Relaxed structures: Ag2Al2S3Te

In Ag2Al2S3Te, a fraction x of the Al atoms was replaced by Ga. Every composition used one cell of 8 atoms with 2 of these sites, and the atoms and the lattice relaxed.

Ag2Al2S3Te (C2), relaxed in WC (GPAW):
{"group": "C2", "cell": {"a": 12.103, "b": 5.722, "c": 5.9, "beta": 117.05}, "sites": [["Ag", "4c", 0.1402, 0.001, 0.8677], ["Al", "4c", 0.1313, 0.5434, 0.3969], ["S", "2b", 0, 0.7496, 0.5], ["S", "4c", 0.2498, 0.7859, 0.2918], ["Te", "2a", 0, 0.2921, 0]]}

Ag2Al2S3Te (C2), relaxed in r2SCAN0 (our DFT code):
{"group": "C2", "cell": {"a": 11.972, "b": 5.807, "c": 6.04, "beta": 117.56}, "sites": [["Ag", "4c", 0.1398, 0.9988, 0.8722], ["Al", "4c", 0.1317, 0.5433, 0.3972], ["S", "2b", 0, 0.7417, 0.5], ["S", "4c", 0.249, 0.2861, 0.696], ["Te", "2a", 0, 0.3044, 0]]}

Ag2AlGaS3Te (P1), relaxed in PBEsol (our DFT code):
8
Lattice="6.0798 -2.8744 0.0487 6.0625 2.8381 0.0309 -2.7245 -0.0081 5.235" pbc="T T T"
Ag 10.066 -0.094 0.787
S 2.274 -1.242 1.524
Ga 6.567 0.214 2.089
S 4.712 1.431 2.695
Al 2.837 0.237 3.166
S 7.201 -1.253 3.765
Ag -0.644 0.055 4.597
Te 3.302 -1.229 5.258

Ag2AlGaS3Te (P1), relaxed in WC (GPAW):
8
Lattice="6.0956 -2.8834 0.0497 6.0752 2.8407 0.0269 -2.7323 -0.0113 5.2447" pbc="T T T"
Ag 10.096 -0.105 0.789
S 2.289 -1.244 1.522
Ga 6.579 0.204 2.08
S 4.715 1.434 2.706
Al 2.843 0.232 3.169
S 7.222 -1.269 3.772
Ag -0.652 0.065 4.615
Te 3.301 -1.243 5.261

Ag2AlGaS3Te (P1), relaxed in r2SCAN0 (our DFT code):
8
Lattice="6.0064 -2.9149 -0.0397 5.9984 2.8969 -0.0479 -2.7666 -0.0036 5.3754" pbc="T T T"
Ag 9.97 -0.035 0.626
S 2.192 -1.248 1.604
Ga 6.469 0.224 2.052
S 4.611 1.412 2.656
Al 2.752 0.251 3.201
S 7.076 -1.26 3.692
Ag -0.721 0.003 4.692
Te 3.222 -1.164 5.318

Ag2AlGaS3Te (P1), relaxed in HSE06 (VASP):
8
Lattice="6.066 -2.9225 -0.015 6.057 2.9027 -0.0235 -2.772 -0.0034 5.3603" pbc="T T T"
Ag 10.085 -0.022 0.691
S 2.218 -1.25 1.596
Ga 6.544 0.219 2.079
S 4.664 1.407 2.675
Al 2.788 0.247 3.206
S 7.167 -1.268 3.734
Ag -0.72 0.019 4.666
Te 3.275 -1.181 5.323
